Computed properties of Ta6GaSb (Pm-3)

The starting structure is a calculated one, made by putting other elements into a structure from the Materials Project or the Crystallography Open Database and relaxing it with the learned potential PET-OMat.

We optimised the atoms and lattice with plane-wave r2SCAN in our DFT code, keeping the symmetry. We then ran the hybrid HSE06 (our DFT code) on the result. For comparison we relaxed it with PBEsol (our DFT code) and the machine-learned potential PET-OMat-S.

Computing times, on virtual CPUs of a shared AMD EPYC server
Method | k-points | One run
r2SCAN (our DFT code) | 7×7×7 | 32 s on 1 CPU
PBEsol (our DFT code) | 7×7×7 | 17 s on 1 CPU
mBEEF (VASP) | 7×7×7 | not given
LAK (VASP) | 7×7×7 | not given
HSE06 (our DFT code) | 6×6×6 | 40 s on 4 CPUs
HISS (our DFT code) | 6×6×6 | 37 s on 4 CPUs
PET-OMat-S | n/a | under 1 s on 1 CPU
One run is the wall time to compute the 8-atom cell from scratch, at fixed geometry with those k-points, plus any analysis of its bands, orbitals and charges, which differs between methods.

HSE06 tends to make a metal's bands too wide and its moments too large, so a GGA is often nearer to measurement. The density of states is a broadened average over interpolated bands, and can be 20% or more from the value at the Fermi level itself.

The crystal is cubic (Pm-3). Its primitive cell in extended XYZ format, in Å:
8
Lattice="5.2235 0 0 0 5.2235 0 0 0 5.2235" pbc="T T T"
Ga 0 0 0
Sb 2.612 2.612 2.612
Ta 1.3 0 2.612
Ta 3.924 0 2.612
Ta 2.612 1.3 0
Ta 2.612 3.924 0
Ta 0 2.612 1.3
Ta 0 2.612 3.924

Property | r2SCAN | HSE06 | PBEsol | PET-OMat-S
Formation energy (eV/atom) | −0.129 | n/a | −0.112 | −0.086
Volume per atom (Å³) | 17.82 | n/a | 17.50 | 18.15
Bulk modulus (GPa) | n/a | n/a | 197 | 181
Density of states at E_F (states/eV per atom) | 1.11 | 0.88 | 1.18 | n/a

It has no band gap in r2SCAN, and the states at the Fermi level are mainly Ta d. It has none in HSE06 or HISS either.

At 0 K, PBEsol finds no imaginary vibration in a supercell of 64 atoms.